Relaxed structures: MnFe4Pt3Ni2

In MnFe4Pt3Ni2, one Ni atom in 6 was replaced by Co or Cu. All runs used one cell of 30 atoms, in which the atoms and the lattice relaxed.

MnFe4Pt3Ni2 (C2/m), spin-polarized, relaxed in r2SCAN:
{"group": "C2/m", "cell": {"a": 8.239, "b": 3.781, "c": 8.456, "beta": 92.55}, "sites": [["Fe", "4i", 0.112, 0.5, 0.3051], ["Fe", "4i", 0.2025, 0, 0.103], ["Mn", "2c", 0, 0, 0.5], ["Ni", "4i", 0.198, 0.5, 0.5938], ["Pt", "2b", 0, 0.5, 0], ["Pt", "4i", 0.0972, 0, 0.7907]]}

MnFe4Pt3Ni2 (C2/m), spin-polarized, relaxed in PBEsol:
{"group": "C2/m", "cell": {"a": 8.225, "b": 3.704, "c": 8.213, "beta": 90.29}, "sites": [["Fe", "4i", 0.1016, 0.5, 0.3088], ["Fe", "4i", 0.1977, 0, 0.1099], ["Mn", "2c", 0, 0, 0.5], ["Ni", "4i", 0.203, 0.5, 0.5926], ["Pt", "2b", 0, 0.5, 0], ["Pt", "4i", 0.1056, 0, 0.79]]}

Co substituting for Ni in MnFe4Pt3Ni2 (C2/m), 1 in 6, spin-polarized, relaxed in r2SCAN (doubtful: the cells may differ in a second way, such as a distortion that only some of them made, so their differences needn't come from the stated change):
30
Lattice="-4.0619 -5.754 0.1037 -4.0619 5.754 0.1037 0.4197 0 -8.4924" pbc="T T T"
Pt -3.545 -3.831 -8.341
Pt -3.545 3.831 -8.341
Fe -2.024 -1.772 -7.544
Fe -6.057 0 -7.461
Fe -2.024 1.772 -7.544
Pt -4.565 -1.947 -6.658
Pt -4.565 1.947 -6.658
Pt -0.327 0 -6.626
Fe -2.868 0 -5.869
Fe -2.858 -3.765 -5.745
Fe -2.858 3.765 -5.745
Ni -1.34 -1.91 -4.998
Co -5.567 0 -4.978
Ni -1.34 1.91 -4.998
Mn -3.894 -1.877 -4.179
Mn -3.894 1.877 -4.179
Mn 0.159 0 -4.134
Ni -2.31 0 -3.386
Ni -6.389 -1.948 -3.26
Ni -6.389 1.948 -3.26
Fe -4.882 0 -2.582
Fe -4.828 -3.836 -2.417
Fe -4.828 3.836 -2.417
Pt -3.205 -1.873 -1.705
Pt -3.205 1.873 -1.705
Pt -7.163 0 -1.51
Fe -5.631 -2.063 -0.81
Fe -1.567 0 -0.799
Fe -5.631 2.063 -0.81
Pt -4.148 0 0.031

Co substituting for Ni in MnFe4Pt3Ni2 (C2/m), 1 in 6, spin-polarized, relaxed in PBEsol:
30
Lattice="-4.1009 -5.5736 -0.0377 -4.1009 5.5736 -0.0377 0.1355 0 -8.1995" pbc="T T T"
Fe -2.36 -1.856 -7.327
Fe -6.457 0 -7.325
Fe -2.36 1.856 -7.327
Pt -4.854 -1.875 -6.53
Pt -0.773 0 -6.486
Pt -4.854 1.875 -6.53
Fe -3.17 -3.73 -5.69
Fe -3.199 0 -5.689
Fe -3.17 3.73 -5.69
Ni -1.589 -1.855 -4.876
Co -5.684 0 -4.906
Ni -1.589 1.855 -4.876
Mn -8.125 0 -4.174
Mn -4.032 -1.87 -4.142
Mn -4.032 1.87 -4.142
Ni -6.483 -1.873 -3.389
Ni -2.372 0 -3.363
Ni -6.483 1.873 -3.389
Fe -4.889 -3.721 -2.581
Fe -4.892 0 -2.613
Fe -4.889 3.721 -2.581
Pt -3.212 -1.85 -1.751
Pt -7.298 0 -1.79
Pt -3.212 1.85 -1.751
Fe -5.708 -1.869 -0.955
Fe -5.708 1.869 -0.955
Fe -1.607 0 -0.913
Pt -4.092 -3.724 -0.04
Pt -4.114 0 -0.04
Pt -4.092 3.724 -0.04

Cu substituting for Ni in MnFe4Pt3Ni2 (C2/m), 1 in 6, spin-polarized, relaxed in r2SCAN:
30
Lattice="-4.1382 -5.6643 0.0196 -4.1382 5.6643 0.0196 0.2537 0 -8.4399" pbc="T T T"
Pt -3.876 0 -8.416
Fe -6.377 0 -7.595
Fe -2.241 -1.867 -7.53
Fe -2.241 1.867 -7.53
Pt -0.563 0 -6.661
Pt -4.775 -1.869 -6.65
Pt -4.775 1.869 -6.65
Fe -3.064 -3.724 -5.863
Fe -3.01 0 -5.86
Fe -3.064 3.724 -5.863
Ni -1.474 -1.901 -4.996
Cu -5.661 0 -4.997
Ni -1.474 1.901 -4.996
Mn -3.991 -1.857 -4.192
Mn 0.094 0 -4.219
Mn -3.991 1.857 -4.192
Ni -6.542 -1.879 -3.416
Ni -2.381 0 -3.404
Ni -6.542 1.879 -3.416
Fe -4.98 -3.752 -2.55
Fe -4.98 3.752 -2.55
Fe -4.977 0 -2.512
Pt -3.254 -1.893 -1.742
Pt -7.436 0 -1.744
Pt -3.254 1.893 -1.742
Fe -5.782 -1.866 -0.86
Fe -5.782 1.866 -0.86
Fe -1.644 0 -0.843
Pt -4.146 -3.761 0.019
Pt -4.146 3.761 0.019

Cu substituting for Ni in MnFe4Pt3Ni2 (C2/m), 1 in 6, spin-polarized, relaxed in PBEsol:
30
Lattice="-4.1259 -5.5554 -0.0522 -4.1259 5.5554 -0.0522 0.1075 0 -8.2155" pbc="T T T"
Pt -4.012 0 -8.262
Fe -6.527 0 -7.428
Fe -2.398 -1.849 -7.34
Fe -2.398 1.849 -7.34
Pt -4.92 -1.846 -6.551
Pt -4.92 1.846 -6.551
Pt -0.774 0 -6.499
Fe -3.226 -3.685 -5.731
Fe -3.191 0 -5.73
Fe -3.226 3.685 -5.731
Ni -1.611 -1.855 -4.889
Cu -5.744 0 -4.938
Ni -1.611 1.855 -4.889
Mn -4.061 -1.855 -4.154
Mn -4.061 1.855 -4.154
Mn 0.021 0 -4.102
Ni -6.529 -1.848 -3.437
Ni -2.422 0 -3.379
Ni -6.529 1.848 -3.437
Fe -4.932 -3.7 -2.595
Fe -4.919 0 -2.567
Fe -4.932 3.7 -2.595
Pt -3.225 -1.856 -1.764
Pt -7.357 0 -1.826
Pt -3.225 1.856 -1.764
Fe -5.744 -1.848 -0.975
Fe -5.744 1.848 -0.975
Fe -1.616 0 -0.929
Pt -4.13 -3.7 -0.053
Pt -4.13 3.7 -0.053
